Crystal record: BaSnO2Se (I4mm)

BaSnO2Se was built from BaHfO2Te (I4mm; itself made from La2O2Te by substitution) by replacing Te by Se, then replacing Hf by Sn.

Method
We optimised the atoms and lattice with plane-wave PBE in VASP, keeping the symmetry. For comparison we relaxed it with the machine-learned potential SevenNet-0.

Computing times, on virtual CPUs of a shared server
Method | k-points | One run
PBE (VASP) | 10×10×10 | 2.2 min on 1 CPU
r2SCAN (VASP) | 10×10×10 | 4.9 min on 1 CPU
SevenNet-0 | n/a | under 1 s on 1 CPU
One run is the wall time to compute the 5-atom cell from scratch, at fixed geometry with those k-points, plus any analysis of its bands, orbitals and charges, which differs between methods.

A machine-learned potential finds that this structure, once disturbed, distorts and gains at least 267 meV per atom. The density of states is a broadened average over interpolated bands, and can be 20% or more from the value at the Fermi level itself.

Structure
{"space_group": "I4mm (No. 107)", "abc_angstrom": [3.89, 3.89, 13.469], "angles": [90, 90, 90], "sites": [["O", "4b", 0, 0.5, 0.2711], ["Se", "2a", 0, 0, 0.982], ["Ba", "2a", 0, 0, 0.6396], ["Sn", "2a", 0, 0, 0.3363]]}

Properties
Property | PBE | SevenNet-0
Formation energy (eV/atom) | −1.409 | −1.446
Volume per atom (Å³) | 20.38 | 20.78
Density of states at E_F (states/eV per atom) | 0.41 | n/a

It has no band gap in PBE, and the states at the Fermi level are mainly Se p.

Stability
At 0 K, SevenNet-0 finds it unstable, with imaginary vibration at the zone centre (down to 69i cm⁻¹).